Relaxed structures: CaSi2

In CaSi2, every Ca atom was replaced by Sr, Cd or Ba. Each began in the structure of CaSi2, and the atoms and the lattice relaxed within its symmetry.

SrSi2 (R-3m), relaxed in LDA (SIESTA):
{"group": "R-3m", "cell": {"a": 3.911, "c": 31.279}, "sites": [["Si", "6c", 0, 0, 0.1817], ["Si", "6c", 0, 0, 0.3456], ["Sr", "6c", 0, 0, 0.0794]]}

CdSi2 (R-3m), relaxed in r2SCAN (VASP):
{"group": "R-3m", "cell": {"a": 3.749, "c": 29.87}, "sites": [["Cd", "6c", 0, 0, 0.0814], ["Si", "6c", 0, 0, 0.1822], ["Si", "6c", 0, 0, 0.3494]]}

CdSi2 (R-3m), relaxed in PBEsol (VASP):
{"group": "R-3m", "cell": {"a": 3.736, "c": 29.155}, "sites": [["Cd", "6c", 0, 0, 0.0811], ["Si", "6c", 0, 0, 0.1833], ["Si", "6c", 0, 0, 0.3504]]}

CdSi2 (R-3m), relaxed in LDA (SIESTA):
{"group": "R-3m", "cell": {"a": 3.729, "c": 28.169}, "sites": [["Cd", "6c", 0, 0, 0.0808], ["Si", "6c", 0, 0, 0.1843], ["Si", "6c", 0, 0, 0.3515]]}

BaSi2 (R-3m), relaxed in LDA (SIESTA):
{"group": "R-3m", "cell": {"a": 3.978, "c": 33.049}, "sites": [["Ba", "6c", 0, 0, 0.0784], ["Si", "6c", 0, 0, 0.1801], ["Si", "6c", 0, 0, 0.343]]}

BaSi2 (R-3m), held on the lattice of CaSi2, relaxed in r2SCAN (VASP) (doubtful: the cells may differ in a second way, such as a distortion that only some of them made, so their differences needn't come from the stated change):
{"group": "R-3m", "cell": {"a": 3.869, "c": 30.382}, "sites": [["Ba", "6c", 0, 0, 0.0775], ["Si", "6c", 0, 0, 0.1808], ["Si", "6c", 0, 0, 0.325]]}

BaSi2 (R-3m), held on the lattice of CaSi2, relaxed in PBEsol (VASP) (doubtful: the cells may differ in a second way, such as a distortion that only some of them made, so their differences needn't come from the stated change):
{"group": "R-3m", "cell": {"a": 3.853, "c": 29.861}, "sites": [["Ba", "6c", 0, 0, 0.0772], ["Si", "6c", 0, 0, 0.1813], ["Si", "6c", 0, 0, 0.3249]]}

BaSi2 (R-3m), held on the lattice of CaSi2, relaxed in LDA (SIESTA) (doubtful: the cells may differ in a second way, such as a distortion that only some of them made, so their differences needn't come from the stated change):
{"group": "R-3m", "cell": {"a": 3.828, "c": 29.411}, "sites": [["Ba", "6c", 0, 0, 0.077], ["Si", "6c", 0, 0, 0.1814], ["Si", "6c", 0, 0, 0.3251]]}
